Tetragonal MgHgGePbP4 from first principles

MgHgGePbP4 was built from Zn2GeSiP4 (I-4) by replacing Si by Pb, then replacing Zn by Hg, then replacing 50% of the Hg by Mg in an ordered pattern.

Structure relaxed by r2SCAN in the program VASP. Relaxed separately: the hybrid HSE06 (VASP) and PBEsol (GPAW).

Computing times, on virtual CPUs of a shared AMD EPYC server
Method | k-points | One run
r2SCAN (VASP) | 6×6×6 | not given
PBEsol (GPAW) | 6×6×6 | 7.1 min on 2 CPUs
rSCAN (VASP) | 6×6×6 | not given
MS1 (VASP) | 6×6×6 | not given
PBE0 (VASP) | 3×3×3 | not given
HSE06 (VASP) | 3×3×3 | not given
One run is the wall time to compute the 8-atom cell from scratch, at fixed geometry with those k-points, plus any analysis of its bands, orbitals and charges, which differs between methods. Semilocal runs correct the energies, forces and stresses of PBE0 (VASP) and HSE06 (VASP) for a coarse k-mesh, and a single run's time leaves them out.

Spin-orbit coupling is left out of the properties listed below, though the crystal holds Hg and Pb. The formation energy's elemental references include orthorhombic P. The HSE06 k-mesh is coarse, which can put its gap about 0.1 eV off.

Tetragonal, I-4 (No. 82), with a = 5.875 Å, c = 11.295 Å
Pb 2c (0, 1/2, 1/4)
P 8g (0.239, 0.230, 0.3859)
Mg 2a (0, 0, 0)
Hg 2d (1/2, 0, 1/4)
Ge 2b (0, 0, 1/2)

Mg has 4 P at 2.55 Å; Hg has 4 P at 2.56 Å; Ge has 4 P at 2.34 Å.

At 0 K, PBEsol finds no imaginary vibration at the zone centre.

Property | Method and value
Band gap (eV) | r2SCAN gives 0.47, HSE06 gives 0.91, PBEsol gives 0.20
Formation energy (eV/atom) | r2SCAN gives −0.105, HSE06 gives −0.087, PBEsol gives −0.050
Volume per atom (Å³) | r2SCAN gives 24.36, HSE06 gives 24.24, PBEsol gives 24.18
Bulk modulus (GPa) | r2SCAN gives 64, PBEsol gives 63
Harmonic-mean electron mass (m_e) | r2SCAN gives 0.054, HSE06 gives 0.077
Harmonic-mean hole mass (m_e) | r2SCAN gives 0.11, HSE06 gives 0.15

In r2SCAN the gap is direct; the valence edge is mainly P p. PBE0 typically makes a semiconductor's gap 0.5 eV too wide. The hybrid PBE0 in the program VASP disagrees on the band gap, giving 1.51 eV.